Crystal record: Cr2CoTl (Fm-3m)

This crystal was built from Fe2CoGa (Fm-3m) by replacing Fe by Cr, then replacing Ga by Tl.

Method
PBE: plane-wave DFT (Quantum ESPRESSO), gave the structure
SevenNet-l3i5: machine-learned potential, relaxed for itself
optB86b-vdW: plane-wave DFT (VASP), relaxed for itself

Computing times, on virtual CPUs of a shared server
Method | k-points | One run
PBE (Quantum ESPRESSO) | 11×11×11 | 89 s on 8 CPUs
optB86b-vdW (VASP) | 11×11×11 | not given
SevenNet-l3i5 | n/a | under 1 s on 1 CPU
One run is the wall time to compute the 4-atom cell from scratch, at fixed geometry with those k-points, plus any analysis of its bands, orbitals and charges, which differs between methods.

The density of states is a broadened average over interpolated bands, and can be 20% or more from the value at the Fermi level itself. The Fermi velocity is from interpolated bands, which at times puts it 10 to 20% too low. The spins were started parallel, and another order may lie lower.

Structure
The crystal is cubic (Fm-3m). Its primitive cell in JSON:
{"lattice_angstrom": [[0.0, 3.17, 3.17], [3.17, 0.0, 3.17], [3.17, 3.17, 0.0]], "species": ["Cr", "Cr", "Co", "Tl"], "fractional": [[0.75, 0.75, 0.75], [0.25, 0.25, 0.25], [0.0, 0.0, 0.0], [0.5, 0.5, 0.5]]}

Properties
Formation energy (eV/atom): PBE gives 0.671, SevenNet-l3i5 gives 0.567, optB86b-vdW gives 0.746
Spin moment per atom (μB): PBE gives 1.98, optB86b-vdW gives 1.78
Volume per atom (Å³): PBE gives 15.93, SevenNet-l3i5 gives 14.83, optB86b-vdW gives 15.03
Bulk modulus (GPa): SevenNet-l3i5 gives 152
Density of states at E_F (states/eV per atom): PBE gives 1.30, optB86b-vdW gives 1.56
Mean Fermi velocity (10⁵ m/s): PBE gives 2.0, optB86b-vdW gives 1.8

It has no band gap in PBE, and the states at the Fermi level are mainly Cr d and Co d. In VASP, PBE gives a density of states at E_F of 1.41 states/eV per atom.

Stability
At 0 K, SevenNet-l3i5 finds it unstable, with imaginary vibration at the zone centre (down to 73i cm⁻¹). In PBE it is unstable against its elements.